Relaxed structures: NaNbO3

In NaNbO3, every Nb atom was replaced by Ta or Bi. Each began in the structure of NaNbO3, and the atoms and the lattice relaxed within its symmetry.

NaBiO3 (R3c), relaxed in PBEsol (our DFT code):
{"group": "R3c", "cell": {"a": 5.697, "c": 14.195}, "sites": [["Bi", "6a", 0, 0, 0.4918], ["Na", "6a", 0, 0, 0.2188], ["O", "18b", 0.017, 0.4023, 0.7531]]}

NaBiO3 (R3c), relaxed in r2SCAN (our DFT code):
{"group": "R3c", "cell": {"a": 5.673, "c": 14.167}, "sites": [["Bi", "6a", 0, 0, 0.0072], ["Na", "6a", 0, 0, 0.2808], ["O", "18b", 0.0694, 0.3487, 0.5802]]}

NaBiO3 (R3c), relaxed in LDA (SIESTA):
{"group": "R3c", "cell": {"a": 5.665, "c": 14.196}, "sites": [["Bi", "6a", 0, 0, 0.0105], ["Na", "6a", 0, 0, 0.2872], ["O", "18b", 0.0612, 0.3593, 0.577]]}

NaBiO3 (R3c), held on the lattice of NaNbO3, relaxed in PBEsol (our DFT code):
{"group": "R3c", "cell": {"a": 5.489, "c": 13.717}, "sites": [["Bi", "6a", 0, 0, 0.0096], ["Na", "6a", 0, 0, 0.2835], ["O", "18b", 0.0594, 0.3554, 0.5785]]}
